Relaxed structures: Ba2CuO2Se

In Ba2CuO2Se, a fraction x of the Ba atoms was replaced by Sr. Every composition used one cell of 12 atoms with 4 of these sites, and the atoms and the lattice relaxed.

Ba2CuO2Se (P4/mmm), relaxed in r2SCAN (our DFT code):
{"group": "P4/mmm", "cell": {"a": 4.017, "c": 7.484}, "sites": [["Ba", "2g", 0, 0, 0.2477], ["Cu", "1c", 0.5, 0.5, 0], ["O", "2f", 0, 0.5, 0], ["Se", "1d", 0.5, 0.5, 0.5]]}

Ba2CuO2Se (P4/mmm), relaxed in PBEsol (our DFT code):
{"group": "P4/mmm", "cell": {"a": 3.978, "c": 7.38}, "sites": [["Ba", "2g", 0, 0, 0.2479], ["Cu", "1c", 0.5, 0.5, 0], ["O", "2f", 0, 0.5, 0], ["Se", "1d", 0.5, 0.5, 0.5]]}

Ba2CuO2Se (P4/mmm), relaxed in OFR2 (VASP):
{"group": "P4/mmm", "cell": {"a": 3.985, "c": 7.379}, "sites": [["Ba", "2g", 0, 0, 0.2491], ["Cu", "1c", 0.5, 0.5, 0], ["O", "2f", 0, 0.5, 0], ["Se", "1d", 0.5, 0.5, 0.5]]}

Ba2CuO2Se (P4/mmm), relaxed in r2SCAN+rVV10 (our DFT code):
{"group": "P4/mmm", "cell": {"a": 3.999, "c": 7.421}, "sites": [["Ba", "2g", 0, 0, 0.2489], ["Cu", "1c", 0.5, 0.5, 0], ["O", "2f", 0, 0.5, 0], ["Se", "1d", 0.5, 0.5, 0.5]]}

Ba2CuO2Se (P4/mmm), relaxed in HSE06 (our DFT code):
{"group": "P4/mmm", "cell": {"a": 4.019, "c": 7.452}, "sites": [["Ba", "2g", 0, 0, 0.2477], ["Cu", "1c", 0.5, 0.5, 0], ["O", "2f", 0, 0.5, 0], ["Se", "1d", 0.5, 0.5, 0.5]]}

Ba3SrCu2O4Se2 (I4mm), relaxed in PBEsol (our DFT code):
{"group": "I4mm", "cell": {"a": 5.596, "c": 14.521}, "sites": [["Ba", "2a", 0, 0, 0.3753], ["Ba", "2a", 0, 0, 0.6265], ["Ba", "2a", 0, 0, 0.875], ["Cu", "4b", 0, 0.5, 0.0037], ["O", "8c", 0.2466, 0.2466, 0.0024], ["Se", "4b", 0, 0.5, 0.2453], ["Sr", "2a", 0, 0, 0.1158]]}

Ba3SrCu2O4Se2 (I4mm), relaxed in r2SCAN+rVV10 (our DFT code):
{"group": "I4mm", "cell": {"a": 5.623, "c": 14.598}, "sites": [["Ba", "2a", 0, 0, 0.3747], ["Ba", "2a", 0, 0, 0.6269], ["Ba", "2a", 0, 0, 0.8745], ["Cu", "4b", 0, 0.5, 0.0037], ["O", "8c", 0.2467, 0.2467, 0.0025], ["Se", "4b", 0, 0.5, 0.245], ["Sr", "2a", 0, 0, 0.1165]]}

Ba3SrCu2O4Se2 (I4mm), relaxed in HSE06 (our DFT code):
{"group": "I4mm", "cell": {"a": 5.65, "c": 14.664}, "sites": [["Ba", "2a", 0, 0, 0.3749], ["Ba", "2a", 0, 0, 0.6263], ["Ba", "2a", 0, 0, 0.8752], ["Cu", "4b", 0, 0.5, 0.0035], ["O", "8c", 0.2468, 0.2468, 0.0024], ["Se", "4b", 0, 0.5, 0.2457], ["Sr", "2a", 0, 0, 0.1154]]}

BaSrCuO2Se (I4/mmm), relaxed in PBEsol (our DFT code):
{"group": "I4/mmm", "cell": {"a": 5.568, "c": 14.3}, "sites": [["Ba", "4e", 0, 0, 0.3777], ["Cu", "4d", 0, 0.5, 0.25], ["O", "8f", 0.25, 0.25, 0.25], ["Se", "4c", 0, 0.5, 0], ["Sr", "4e", 0, 0, 0.1337]]}

BaSrCuO2Se (I4/mmm), relaxed in OFR2 (VASP):
{"group": "I4/mmm", "cell": {"a": 5.578, "c": 14.306}, "sites": [["Ba", "4e", 0, 0, 0.3778], ["Cu", "4d", 0, 0.5, 0.25], ["O", "8f", 0.25, 0.25, 0.25], ["Se", "4c", 0, 0.5, 0], ["Sr", "4e", 0, 0, 0.1321]]}

BaSrCuO2Se (I4/mmm), relaxed in r2SCAN+rVV10 (our DFT code):
{"group": "I4/mmm", "cell": {"a": 5.592, "c": 14.362}, "sites": [["Ba", "4e", 0, 0, 0.3779], ["Cu", "4d", 0, 0.5, 0.25], ["O", "8f", 0.25, 0.25, 0.25], ["Se", "4c", 0, 0.5, 0], ["Sr", "4e", 0, 0, 0.1328]]}

BaSrCuO2Se (I4/mmm), relaxed in HSE06 (our DFT code):
{"group": "I4/mmm", "cell": {"a": 5.619, "c": 14.431}, "sites": [["Ba", "4e", 0, 0, 0.3773], ["Cu", "4d", 0, 0.5, 0.25], ["O", "8f", 0.25, 0.25, 0.25], ["Se", "4c", 0, 0.5, 0], ["Sr", "4e", 0, 0, 0.1334]]}

BaSr3Cu2O4Se2 (I4mm), relaxed in PBEsol (our DFT code):
{"group": "I4mm", "cell": {"a": 5.528, "c": 14.027}, "sites": [["Ba", "2a", 0, 0, 0.8715], ["Cu", "4b", 0, 0.5, 0.0045], ["O", "8c", 0.247, 0.247, 0.5023], ["Se", "4b", 0, 0.5, 0.2435], ["Sr", "2a", 0, 0, 0.1202], ["Sr", "2a", 0, 0, 0.3824], ["Sr", "2a", 0, 0, 0.6206]]}

BaSr3Cu2O4Se2 (I4mm), relaxed in r2SCAN+rVV10 (our DFT code):
{"group": "I4mm", "cell": {"a": 5.55, "c": 14.076}, "sites": [["Ba", "2a", 0, 0, 0.8712], ["Cu", "4b", 0, 0.5, 0.0043], ["O", "8c", 0.2471, 0.2471, 0.5025], ["Se", "4b", 0, 0.5, 0.2434], ["Sr", "2a", 0, 0, 0.1206], ["Sr", "2a", 0, 0, 0.3819], ["Sr", "2a", 0, 0, 0.6208]]}

BaSr3Cu2O4Se2 (I4mm), relaxed in HSE06 (our DFT code):
{"group": "I4mm", "cell": {"a": 5.577, "c": 14.164}, "sites": [["Ba", "2a", 0, 0, 0.8718], ["Cu", "4b", 0, 0.5, 0.004], ["O", "8c", 0.2471, 0.2471, 0.5024], ["Se", "4b", 0, 0.5, 0.2441], ["Sr", "2a", 0, 0, 0.1199], ["Sr", "2a", 0, 0, 0.3827], ["Sr", "2a", 0, 0, 0.6198]]}

Sr2CuO2Se (P4/mmm), relaxed in r2SCAN (our DFT code):
{"group": "P4/mmm", "cell": {"a": 3.911, "c": 6.954}, "sites": [["Cu", "1c", 0.5, 0.5, 0], ["O", "2f", 0, 0.5, 0], ["Se", "1d", 0.5, 0.5, 0.5], ["Sr", "2g", 0, 0, 0.2423]]}

Sr2CuO2Se (P4/mmm), relaxed in PBEsol (our DFT code):
{"group": "P4/mmm", "cell": {"a": 3.883, "c": 6.882}, "sites": [["Cu", "1c", 0.5, 0.5, 0], ["O", "2f", 0, 0.5, 0], ["Se", "1d", 0.5, 0.5, 0.5], ["Sr", "2g", 0, 0, 0.2427]]}

Sr2CuO2Se (P4/mmm), relaxed in OFR2 (VASP):
{"group": "P4/mmm", "cell": {"a": 3.891, "c": 6.906}, "sites": [["Cu", "1c", 0.5, 0.5, 0], ["O", "2f", 0, 0.5, 0], ["Se", "1d", 0.5, 0.5, 0.5], ["Sr", "2g", 0, 0, 0.2436]]}

Sr2CuO2Se (P4/mmm), relaxed in r2SCAN+rVV10 (our DFT code):
{"group": "P4/mmm", "cell": {"a": 3.897, "c": 6.903}, "sites": [["Cu", "1c", 0.5, 0.5, 0], ["O", "2f", 0, 0.5, 0], ["Se", "1d", 0.5, 0.5, 0.5], ["Sr", "2g", 0, 0, 0.243]]}

Sr2CuO2Se (P4/mmm), relaxed in HSE06 (our DFT code):
{"group": "P4/mmm", "cell": {"a": 3.916, "c": 6.951}, "sites": [["Cu", "1c", 0.5, 0.5, 0], ["O", "2f", 0, 0.5, 0], ["Se", "1d", 0.5, 0.5, 0.5], ["Sr", "2g", 0, 0, 0.2414]]}
